Relaxed structures: InAlPSb

Films of InAlPSb with (11-20) faces were cut to different thicknesses. Each has the bulk's composition, and bare surfaces. Indices refer to the conventional cell of the ordered crystal (R3m). The in-plane lattice was held at the bulk's, and all atoms relaxed.

InAlPSb (R3m), relaxed in LDA (VASP):
{"group": "R3m", "cell": {"a": 4.187, "c": 20.92}, "sites": [["Al", "3a", 0, 0, 0.9925], ["In", "3a", 0, 0, 0.5091], ["P", "3a", 0, 0, 0.6299], ["Sb", "3a", 0, 0, 0.1185]]}

The (11-20) surface of InAlPSb (R3m), 4.2 Å film, relaxed in LDA (VASP):
8
Lattice="7.3805 0 0 -2.375 6.8517 0 0 0 15.0933" pbc="T T F"
Sb 3.997 2.491 5.954
P -1.029 5.793 6.595
In 3.443 0.126 7.305
Al 6.039 3.58 7.267
Al 7.226 0.154 7.827
In 2.256 3.552 7.788
P 0.159 2.367 8.499
Sb 2.809 5.917 9.14

The (11-20) surface of InAlPSb (R3m), 6.3 Å film, relaxed in LDA (VASP):
12
Lattice="7.3805 0 0 -2.375 6.8517 0 0 0 17.1867" pbc="T T F"
Sb 3.78 2.734 6.025
P -1.227 5.893 6.525
In 3.411 0.097 6.761
Al 6.093 3.607 7.052
P 0.105 2.38 8.593
In 2.606 3.139 8.593
Sb 2.811 5.907 8.593
Al -2.042 6.735 8.593
Al 6.093 3.607 10.135
In 3.411 0.097 10.426
P -1.227 5.893 10.662
Sb 3.78 2.734 11.161

The (11-20) surface of InAlPSb (R3m), 8.4 Å film, relaxed in LDA (VASP):
16
Lattice="7.3805 0 0 -2.375 6.8517 0 0 0 19.28" pbc="T T F"
Sb 3.838 2.695 5.829
P -1.225 5.904 6.682
In 3.394 0.19 6.925
Al 5.979 3.606 7.175
In 2.469 3.251 8.224
P 0.067 2.427 8.612
Al -2.115 6.812 8.653
Sb 2.737 5.947 8.761
Sb 3.924 2.521 10.519
Al -0.927 3.386 10.627
P -1.121 5.853 10.668
In 1.282 6.677 11.056
Al 7.167 0.18 12.105
In 2.206 3.616 12.355
P -0.038 2.478 12.598
Sb 2.651 6.121 13.451
